Crystal record: BaAsF (C2/m)

The starting structure is a calculated one from the Alexandria database (agm001018396).

r2SCAN: meta-GGA DFT (our DFT code), gave the structure
PBEsol: plane-wave DFT (our DFT code), relaxed for itself

Computing times, on virtual CPUs of a shared AMD EPYC server
Method | k-points | One run
r2SCAN (our DFT code) | 9×9×4 | 2 min on 1 CPU
r2SCAN (VASP) | 9×9×4 | not given
PBEsol (our DFT code) | 9×9×4 | 52 s on 1 CPU
r2SCAN+rVV10 (our DFT code) | 9×9×4 | 73 s on 2 CPUs
HSE06 (our DFT code) | 9×9×4 | 2.2 min on 6 CPUs
One run is the wall time to compute the 6-atom cell from scratch, at fixed geometry with those k-points, plus any analysis of its bands, orbitals and charges, which differs between methods.

The relaxed crystal lies within 0.1 Å of the higher symmetry R-3m. In a test of crystals so near a higher symmetry, about one in twenty had stopped over 1 meV per atom short of its minimum. The density of states is a broadened average over interpolated bands, and can be 20% or more from the value at the Fermi level itself.

The crystal is monoclinic (C2/m). Its primitive cell in extended XYZ format, in Å:
6
Lattice="3.8898 -2.2575 -0.0161 3.8898 2.2575 -0.0161 -2.487 0 8.4422" pbc="T T T"
F 0.059 0 5.046
F 5.233 0 3.364
As 2.635 0 0.199
As 2.658 0 8.211
Ba 0.045 0 2.428
Ba 5.248 0 5.982

Method | Formation energy (eV/atom) | Volume per atom (Å³) | Density of states at E_F (states/eV per atom)
r2SCAN | −2.485 | 24.68 | 0.10
PBEsol | −2.289 | 23.82 | 0.13

It has no band gap in r2SCAN, and the states at the Fermi level are mainly As p. It has none in HSE06 either. The machine-learned potential SevenNet-l3i5 has no result, as it relaxes the parent to another structure.

At 0 K, PBEsol finds it unstable, with imaginary vibration at the zone centre (down to 63i cm⁻¹).